Relaxed structures: CdSiAs2

The amount of Tl in CdSiAs2 was varied, by putting it in place of one Cd atom in cells of 32 and 16 atoms. In each cell the atoms and the lattice relaxed.

Tl substituting for Cd in CdSiAs2 (I-42d), 12.5% Tl, relaxed in r2SCAN (VASP):
{"group": "I-4", "cell": {"a": 8.443, "c": 21.81}, "sites": [["As", "8g", 0.0197, 0.2793, 0.5657], ["As", "8g", 0.02, 0.7717, 0.8116], ["As", "8g", 0.0213, 0.77, 0.3129], ["As", "8g", 0.0217, 0.2703, 0.0619], ["Cd", "2a", 0, 0, 0], ["Cd", "2c", 0, 0.5, 0.25], ["Cd", "2d", 0, 0.5, 0.75], ["Cd", "8g", 0.2459, 0.7497, 0.1258], ["Si", "4e", 0, 0, 0.251], ["Si", "4f", 0, 0.5, 0.5004], ["Si", "8g", 0.2483, 0.7516, 0.8744], ["Tl", "2b", 0, 0, 0.5]]}

Tl substituting for Cd in CdSiAs2 (I-42d), 12.5% Tl, relaxed in PBEsol (GPAW):
{"group": "I-4", "cell": {"a": 8.375, "c": 21.935}, "sites": [["As", "8g", 0.0165, 0.2769, 0.5657], ["As", "8g", 0.0174, 0.7688, 0.8118], ["As", "8g", 0.019, 0.7678, 0.3126], ["As", "8g", 0.0195, 0.2677, 0.062], ["Cd", "2a", 0, 0, 0], ["Cd", "2c", 0, 0.5, 0.25], ["Cd", "2d", 0, 0.5, 0.75], ["Cd", "8g", 0.2452, 0.7491, 0.1259], ["Si", "4e", 0, 0, 0.2507], ["Si", "4f", 0, 0.5, 0.5], ["Si", "8g", 0.2485, 0.7514, 0.8743], ["Tl", "2b", 0, 0, 0.5]]}

Tl substituting for Cd in CdSiAs2 (I-42d), 25% Tl, relaxed in r2SCAN (VASP):
16
Lattice="-3.0106 3.01 5.428 3.0106 -3.01 5.428 6.0231 6.0217 0" pbc="T T T"
Si 3.032 3.027 0.004
Si 3.011 0 2.742
Cd 6.023 3.011 2.753
As 1.537 1.21 4.132
As 4.503 4.773 4.062
Cd 2.969 3.062 5.426
Si 6.003 6.005 5.432
Cd 3.055 8.98 5.426
As 4.819 1.595 6.699
As 7.227 4.427 6.699
As -1.241 1.485 6.822
As 1.242 4.536 6.822
Tl 3.011 0 8.077
Si 6.023 3.011 8.131
As 4.532 4.26 9.49
As 1.475 1.801 9.56

Tl substituting for Cd in CdSiAs2 (I-42d), 25% Tl, relaxed in PBEsol (GPAW):
16
Lattice="-2.9785 2.9761 5.478 2.9785 -2.9761 5.478 5.9666 5.9618 0" pbc="T T T"
Si 2.986 5.959 2.739
Si 2.981 0.002 2.762
Cd 5.964 2.983 2.783
As 4.46 4.693 4.105
As 1.517 1.239 4.164
Cd 2.932 3.04 5.475
Si 0.029 5.968 5.483
Si 5.942 5.951 5.483
Cd 3.039 8.879 5.475
As 4.738 1.59 6.757
As 7.19 4.377 6.757
As -1.259 1.465 6.893
As 1.264 4.492 6.893
Tl 2.981 0.002 8.131
As 1.466 1.742 9.642
As 4.49 4.25 9.583
